Relaxed structures: Sn4GeSe5

Films of Sn4GeSe5 were cut with (100) or (110) faces. Each has the bulk's composition, and bare surfaces. Indices refer to the conventional cell of the ordered crystal (I4). On the cubic axes of the simpler crystal in which Ge and Sn aren't told apart, (100) is of the type {310} and (110) is of the type {210}. The in-plane lattice was held at the bulk's, and all atoms relaxed.

Sn4GeSe5 (I4), relaxed in PBEsol:
{"group": "I4", "cell": {"a": 9.304, "c": 5.915}, "sites": [["Ge", "2a", 0, 0, 0.4821], ["Se", "2a", 0, 0, 0.0386], ["Se", "8c", 0.0983, 0.2892, 0.5181], ["Sn", "8c", 0.0993, 0.3003, 0.0046]]}

The (100) surface of Sn4GeSe5 (I4), 13.9 Å film, relaxed in PBEsol:
30
Lattice="9.3036 0 0 0 5.9174 0 0 0 26.2108" pbc="T T F"
Se 0.917 2.818 6.727
Sn 0.871 0.087 6.752
Se 7.557 5.81 7.54
Sn 7.608 2.958 7.61
Se 4.662 2.679 8.494
Ge 4.726 0.185 8.627
Sn 1.932 2.904 9.315
Se 1.99 5.808 9.335
Se 8.335 2.852 10.339
Sn 8.384 5.885 10.253
Se 5.542 5.831 11.073
Sn 5.519 2.925 11.188
Sn 2.727 0.016 12.211
Se 2.647 2.746 12.248
Ge 0 3.028 13.105
Se 0 5.624 13.105
Sn 6.576 0.016 14
Se 6.656 2.746 13.962
Sn 3.785 2.925 15.023
Se 3.761 5.831 15.138
Se 0.969 2.852 15.872
Sn 0.92 5.885 15.958
Sn 7.371 2.904 16.896
Se 7.313 5.808 16.876
Ge 4.578 0.185 17.584
Se 4.642 2.679 17.717
Sn 1.696 2.958 18.601
Se 1.747 5.81 18.671
Sn 8.433 0.087 19.459
Se 8.387 2.818 19.484

The (100) surface of Sn4GeSe5 (I4), 13.9 Å film, relaxed in r2SCAN:
30
Lattice="9.4236 0 0 0 6.0303 0 0 0 26.2108" pbc="T T F"
Sn 1.083 0.132 6.646
Se 0.997 2.844 6.669
Sn 7.802 3.078 7.422
Se 7.916 5.879 7.387
Se 4.645 2.722 8.438
Ge 4.649 0.23 8.519
Sn 1.98 2.997 9.285
Se 2.104 5.924 9.302
Sn 8.417 0.027 10.134
Se 8.353 2.883 10.194
Se 5.627 5.946 10.899
Sn 5.595 2.991 11.087
Sn 2.737 0.031 12.234
Se 2.653 2.678 12.271
Ge 0 3.089 13.105
Se 0 5.615 13.105
Se 6.77 2.678 13.94
Sn 6.687 0.031 13.977
Sn 3.828 2.991 15.124
Se 3.796 5.946 15.312
Se 1.071 2.883 16.016
Sn 1.007 0.027 16.077
Sn 7.443 2.997 16.926
Se 7.319 5.924 16.909
Ge 4.775 0.23 17.692
Se 4.779 2.722 17.773
Sn 1.622 3.078 18.788
Se 1.508 5.879 18.824
Se 8.427 2.844 19.542
Sn 8.34 0.132 19.565

The (110) surface of Sn4GeSe5 (I4), 13.1 Å film, relaxed in PBEsol:
20
Lattice="5.9174 0 0 -2.9587 6.5786 0 0 0 24.8292" pbc="T T F"
Sn 0.061 5.268 6.702
Se 2.839 5.426 6.695
Sn 2.97 2.848 7.727
Se -0.104 2.778 7.782
Ge 3.012 6.457 9.044
Se 2.735 0.009 9.133
Se 2.864 4.014 10.275
Sn -0.054 3.93 10.4
Se -0.175 1.245 11.741
Sn 2.944 1.235 11.782
Sn 2.944 5.343 13.047
Se -0.175 5.334 13.088
Sn -0.054 2.649 14.429
Se 2.864 2.565 14.555
Se 2.735 6.57 15.696
Ge 3.012 0.121 15.785
Se -0.104 3.8 17.047
Sn 2.97 3.731 17.102
Se 2.839 1.153 18.134
Sn 0.061 1.31 18.128
